Relaxed structures: Ga4AlN5

Hydrostatic pressure was applied to Ga4AlN5. The atoms and the lattice relaxed at each pressure.

Ga4AlN5 (I-4m2), relaxed in TM (VASP):
{"group": "I-4m2", "cell": {"a": 3.172, "c": 22.349}, "sites": [["Al", "2a", 0, 0, 0], ["Ga", "4e", 0, 0, 0.199], ["Ga", "4e", 0, 0, 0.4022], ["N", "2c", 0, 0.5, 0.25], ["N", "4f", 0, 0.5, 0.0465], ["N", "4f", 0, 0.5, 0.6485]]}

Ga4AlN5 (I-4m2), at 2 GPa, relaxed in r2SCAN (VASP):
{"group": "I-4m2", "cell": {"a": 3.158, "c": 22.286}, "sites": [["Al", "2a", 0, 0, 0], ["Ga", "4e", 0, 0, 0.1993], ["Ga", "4e", 0, 0, 0.4022], ["N", "2c", 0, 0.5, 0.25], ["N", "4f", 0, 0.5, 0.0466], ["N", "4f", 0, 0.5, 0.6486]]}

Ga4AlN5 (I-4m2), at 2 GPa, relaxed in PBEsol (VASP):
{"group": "I-4m2", "cell": {"a": 3.154, "c": 22.248}, "sites": [["Al", "2a", 0, 0, 0], ["Ga", "4e", 0, 0, 0.1994], ["Ga", "4e", 0, 0, 0.4019], ["N", "2c", 0, 0.5, 0.25], ["N", "4f", 0, 0.5, 0.0471], ["N", "4f", 0, 0.5, 0.6488]]}

Ga4AlN5 (I-4m2), at 2 GPa, relaxed in TM (VASP):
{"group": "I-4m2", "cell": {"a": 3.162, "c": 22.264}, "sites": [["Al", "2a", 0, 0, 0], ["Ga", "4e", 0, 0, 0.1989], ["Ga", "4e", 0, 0, 0.4024], ["N", "2c", 0, 0.5, 0.25], ["N", "4f", 0, 0.5, 0.0464], ["N", "4f", 0, 0.5, 0.6483]]}

Ga4AlN5 (I-4m2), at 4 GPa, relaxed in r2SCAN (VASP):
{"group": "I-4m2", "cell": {"a": 3.148, "c": 22.214}, "sites": [["Al", "2a", 0, 0, 0], ["Ga", "4e", 0, 0, 0.1993], ["Ga", "4e", 0, 0, 0.4022], ["N", "2c", 0, 0.5, 0.25], ["N", "4f", 0, 0.5, 0.0466], ["N", "4f", 0, 0.5, 0.6486]]}

Ga4AlN5 (I-4m2), at 4 GPa, relaxed in PBEsol (VASP):
{"group": "I-4m2", "cell": {"a": 3.144, "c": 22.173}, "sites": [["Al", "2a", 0, 0, 0], ["Ga", "4e", 0, 0, 0.1994], ["Ga", "4e", 0, 0, 0.4019], ["N", "2c", 0, 0.5, 0.25], ["N", "4f", 0, 0.5, 0.0471], ["N", "4f", 0, 0.5, 0.6488]]}

Ga4AlN5 (I-4m2), at 4 GPa, relaxed in TM (VASP):
{"group": "I-4m2", "cell": {"a": 3.153, "c": 22.184}, "sites": [["Al", "2a", 0, 0, 0], ["Ga", "4e", 0, 0, 0.199], ["Ga", "4e", 0, 0, 0.4023], ["N", "2c", 0, 0.5, 0.25], ["N", "4f", 0, 0.5, 0.0464], ["N", "4f", 0, 0.5, 0.6484]]}

Ga4AlN5 (I-4m2), at 8 GPa, relaxed in r2SCAN (VASP):
{"group": "I-4m2", "cell": {"a": 3.13, "c": 22.08}, "sites": [["Al", "2a", 0, 0, 0], ["Ga", "4e", 0, 0, 0.1993], ["Ga", "4e", 0, 0, 0.4022], ["N", "2c", 0, 0.5, 0.25], ["N", "4f", 0, 0.5, 0.0466], ["N", "4f", 0, 0.5, 0.6486]]}

Ga4AlN5 (I-4m2), at 8 GPa, relaxed in PBEsol (VASP):
{"group": "I-4m2", "cell": {"a": 3.125, "c": 22.033}, "sites": [["Al", "2a", 0, 0, 0], ["Ga", "4e", 0, 0, 0.1994], ["Ga", "4e", 0, 0, 0.4019], ["N", "2c", 0, 0.5, 0.25], ["N", "4f", 0, 0.5, 0.047], ["N", "4f", 0, 0.5, 0.6488]]}

Ga4AlN5 (I-4m2), at 8 GPa, relaxed in TM (VASP):
{"group": "I-4m2", "cell": {"a": 3.135, "c": 22.026}, "sites": [["Al", "2a", 0, 0, 0], ["Ga", "4e", 0, 0, 0.1991], ["Ga", "4e", 0, 0, 0.4022], ["N", "2c", 0, 0.5, 0.25], ["N", "4f", 0, 0.5, 0.0464], ["N", "4f", 0, 0.5, 0.6485]]}
